Relaxed structures: BaHfP2O8

In BaHfP2O8, one P atom in 6 was replaced by Ge or As. All runs used one cell of 36 atoms, in which the atoms and the lattice relaxed.

BaHfP2O8 (C2/m), relaxed in r2SCAN:
{"group": "C2/m", "cell": {"a": 8.549, "b": 5.313, "c": 7.89, "beta": 93.42}, "sites": [["Ba", "2a", 0, 0, 0], ["Hf", "2c", 0, 0, 0.5], ["O", "4i", 0.187, 0.5, 0.1006], ["O", "4i", 0.228, 0, 0.5831], ["O", "8j", 0.0352, 0.2637, 0.3111], ["P", "4i", 0.1366, 0.5, 0.2808]]}

BaHfP2O8 (C2/m), relaxed in r2SCAN+D3(BJ):
{"group": "C2/m", "cell": {"a": 8.457, "b": 5.307, "c": 7.858, "beta": 93.8}, "sites": [["Ba", "2a", 0, 0, 0], ["Hf", "2c", 0, 0, 0.5], ["O", "4i", 0.1866, 0.5, 0.1015], ["O", "4i", 0.2319, 0, 0.5787], ["O", "8j", 0.0306, 0.2636, 0.3094], ["P", "4i", 0.1335, 0.5, 0.2812]]}

Ge substituting for P in BaHfP2O8 (C2/m), 1 in 6, spin-polarized, relaxed in r2SCAN:
36
Lattice="-0.3506 -0.0002 7.7653 8.7558 -0.0002 0.1649 4.3777 8.0925 0.0822" pbc="T T T"
Ba 4.54 2.848 0.154
Ba 8.914 5.239 0.234
O 5.581 0.004 0.71
O 1.78 2.922 0.787
O 6.154 5.165 0.868
P 5.428 0 2.221
P 5.606 5.348 2.27
O 9.129 1.453 2.439
P 9.985 2.741 2.352
O 4.75 6.636 2.357
O 4.674 4.146 2.598
O 4.649 1.261 2.658
O 9.053 3.944 2.676
O 9.027 6.829 2.734
O 11.178 8.091 2.992
O 2.319 2.7 3.265
O 6.698 5.391 3.345
Hf 4.271 8.091 3.786
Hf 4.185 2.724 4.056
Hf 8.565 5.366 4.134
O 6.108 8.092 4.423
O 6.108 2.728 4.729
O 10.488 5.364 4.805
O 8.113 1.373 5.337
O 3.737 6.716 5.255
O 8.165 3.879 5.538
O 3.782 4.21 5.462
O 3.767 1.458 5.621
P 2.899 5.47 5.623
P 7.279 2.622 5.706
O 8.146 6.631 5.7
Ge 7.215 8.09 5.721
O 6.846 2.499 7.156
O 11.215 5.597 7.235
O 6.384 8.086 7.332
Ba 7.918 -0.001 7.878

Ge substituting for P in BaHfP2O8 (C2/m), 1 in 6, spin-polarized, relaxed in PBEsol:
36
Lattice="-0.3233 -0.0003 7.7282 8.7489 0 0.1946 4.3744 8.0732 0.0969" pbc="T T T"
Ba 4.542 2.764 0.172
Ba 8.917 5.307 0.27
O 1.807 2.949 0.766
O 9.969 8.072 0.793
O 6.182 5.121 0.864
P 5.616 5.318 2.269
O 4.761 6.615 2.332
P 9.827 8.072 2.312
O 9.135 1.455 2.43
P 9.991 2.752 2.366
O 4.668 1.267 2.65
O 4.679 4.114 2.589
O 9.054 3.957 2.686
O 9.041 6.804 2.747
O 11.204 8.071 3
O 2.331 2.698 3.258
O 6.705 5.373 3.356
Hf 4.303 8.072 3.768
Hf 4.185 2.696 4.068
Hf 8.559 5.375 4.165
O 1.756 -0.001 4.311
O 6.104 2.725 4.735
O 10.479 5.347 4.832
O 3.76 6.697 5.224
O 8.134 1.373 5.321
O 3.783 4.184 5.473
O 3.781 1.442 5.615
O 8.158 3.886 5.57
P 2.907 5.46 5.618
P 7.282 2.61 5.715
O 8.155 6.628 5.713
Ge 7.159 8.072 5.797
O 6.846 2.446 7.167
O 1.952 -0.001 7.255
O 11.22 5.625 7.265
Ba 8 -0.001 7.846

Ge substituting for P in BaHfP2O8 (C2/m), 1 in 6, spin-polarized, relaxed in r2SCAN+D3(BJ):
36
Lattice="-0.3753 0.0005 7.7338 8.6723 0.0005 0.1326 4.3366 8.0851 0.0669" pbc="T T T"
Ba 4.484 2.852 0.136
Ba 8.824 5.238 0.205
O 9.865 8.079 0.748
O 1.742 2.91 0.778
O 6.084 5.176 0.847
P 5.521 5.348 2.243
P 9.855 2.737 2.308
O 4.663 6.635 2.326
P 9.679 8.084 2.254
O 8.997 1.452 2.394
O 4.555 1.263 2.599
O 8.922 3.941 2.623
O 4.587 4.145 2.555
O 8.891 6.823 2.673
O 6.692 0 2.915
O 2.257 2.7 3.265
O 6.592 5.385 3.337
Hf -0.12 0 3.7
Hf 4.136 2.719 4.017
Hf 8.471 5.364 4.087
O 6.071 8.085 4.354
O 6.073 2.71 4.641
O 10.408 5.37 4.716
O 8.061 1.372 5.318
O 3.723 6.712 5.25
O 3.769 4.206 5.425
O 8.1 3.878 5.497
Ge 2.813 0 5.607
O 3.743 1.459 5.589
P 2.881 5.461 5.59
P 7.213 2.621 5.655
O 8.08 6.627 5.657
O 6.747 2.51 7.095
O 11.095 5.568 7.165
O 6.313 8.082 7.279
Ba 7.821 0 7.819

As substituting for P in BaHfP2O8 (C2/m), 1 in 6, relaxed in r2SCAN:
36
Lattice="-0.4377 0 7.8776 8.5992 0 0.0613 4.2996 8.0373 0.0306" pbc="T T T"
Ba 4.395 2.762 0.106
Ba 8.695 5.275 0.137
O 5.619 0 0.757
O 1.678 2.936 0.853
O 5.978 5.101 0.883
P 5.286 0 2.234
P 9.707 2.732 2.297
P 5.407 5.306 2.267
O 4.576 6.615 2.345
O 8.875 1.422 2.376
O 4.46 1.263 2.579
O 8.749 3.916 2.613
O 4.449 4.122 2.582
O 8.759 6.774 2.61
O 6.538 0 3.119
O 2.159 2.686 3.35
O 6.459 5.351 3.38
Hf -0.171 0 3.787
Hf 4.061 2.698 4.033
Hf 8.361 5.339 4.064
O 1.741 0 4.395
O 5.994 2.686 4.65
O 10.293 5.351 4.68
O 8.014 1.399 5.328
O 3.714 6.638 5.297
O 7.975 3.907 5.533
O 3.675 4.13 5.502
O 3.716 1.368 5.597
P 2.824 5.418 5.649
O 8.016 6.67 5.628
P 7.124 2.62 5.679
As 2.72 0 5.754
O 6.645 2.484 7.11
O 10.944 5.553 7.14
O 1.978 0 7.227
Ba 7.909 0 7.849

As substituting for P in BaHfP2O8 (C2/m), 1 in 6, relaxed in PBEsol:
36
Lattice="-0.3774 0 7.8045 8.6466 0 0.1291 4.3233 8.0342 0.0646" pbc="T T T"
Ba 4.473 2.758 0.162
Ba 8.796 5.276 0.226
O 5.583 0 0.723
O 1.765 3.016 0.835
O 6.088 5.018 0.899
P 5.346 0 2.227
P 9.823 2.753 2.337
P 5.499 5.282 2.273
O 4.683 6.611 2.308
O 9.006 1.423 2.372
O 4.54 1.269 2.62
O 4.513 4.117 2.612
O 8.836 3.917 2.677
O 8.863 6.765 2.685
O 6.669 0 3.019
O 2.222 2.69 3.338
O 6.545 5.344 3.403
Hf -0.115 0 3.702
Hf 4.102 2.699 4.058
Hf 8.425 5.335 4.123
O 1.782 0 4.341
O 6.023 2.691 4.7
O 10.346 5.343 4.764
O 3.755 6.643 5.233
O 8.078 1.391 5.297
O 3.704 4.13 5.523
O 3.73 1.375 5.618
O 8.027 3.904 5.587
P 2.861 5.435 5.639
As 2.716 0 5.747
P 7.184 2.6 5.703
O 8.053 6.659 5.683
O 6.728 2.408 7.143
O 1.915 0 7.195
O 11.051 5.626 7.208
Ba 7.946 0 7.826

As substituting for P in BaHfP2O8 (C2/m), 1 in 6, relaxed in r2SCAN+D3(BJ):
36
Lattice="-0.47 0 7.8442 8.5025 0 0.0204 4.2512 8.0286 0.0102" pbc="T T T"
Ba 4.332 2.761 0.08
Ba 8.584 5.268 0.09
O 5.581 0 0.74
O 1.631 2.905 0.84
O 5.883 5.124 0.85
P 5.193 0 2.203
P 9.552 2.72 2.241
P 5.301 5.308 2.231
O 8.714 1.416 2.326
O 4.463 6.612 2.316
O 4.355 1.263 2.518
O 8.598 3.911 2.538
O 4.347 4.117 2.528
O 8.606 6.765 2.529
O 6.401 0 3.146
O 2.084 2.68 3.349
O 6.335 5.348 3.359
Hf -0.195 0 3.789
Hf 4 2.694 3.986
Hf 8.251 5.335 3.997
O 1.731 0 4.351
O 5.944 2.681 4.556
O 10.196 5.348 4.566
O 7.938 1.398 5.3
O 3.687 6.631 5.29
O 7.902 3.907 5.473
O 3.65 4.122 5.463
O 3.696 1.366 5.556
P 7.043 2.624 5.619
P 2.792 5.404 5.608
O 7.947 6.662 5.566
As 2.701 0 5.716
O 6.536 2.51 7.04
O 10.787 5.519 7.05
O 1.968 0 7.193
Ba 7.802 0 7.778

As substituting for P in BaHfP2O8 (C2/m), 1 in 6, relaxed in HSE06:
36
Lattice="-0.3667 0 7.8986 8.7129 0 0.1453 4.3565 8.0277 0.0726" pbc="T T T"
Ba 4.494 2.757 0.159
Ba 8.851 5.271 0.232
O 5.631 0 0.785
O 1.767 2.99 0.87
O 6.123 5.037 0.943
P 5.413 0 2.281
P 5.563 5.28 2.321
P 9.92 2.748 2.394
O 4.746 6.595 2.381
O 9.102 1.433 2.453
O 4.619 1.26 2.684
O 8.958 3.916 2.739
O 4.601 4.112 2.666
O 8.975 6.767 2.757
O 6.743 0 3.044
O 2.276 2.688 3.342
O 6.633 5.34 3.414
Hf -0.12 0 3.753
Hf 4.146 2.698 4.109
Hf 8.502 5.329 4.181
O 1.759 0 4.443
O 6.049 2.689 4.812
O 10.405 5.338 4.885
O 3.747 6.633 5.283
O 8.104 1.395 5.355
O 8.065 3.893 5.634
O 3.708 4.135 5.561
O 3.727 1.366 5.659
P 2.874 5.429 5.702
O 8.083 6.661 5.732
As 2.733 0 5.802
P 7.23 2.599 5.775
O 6.807 2.418 7.215
O 1.96 0 7.251
O 11.164 5.61 7.288
Ba 8.049 0 7.95
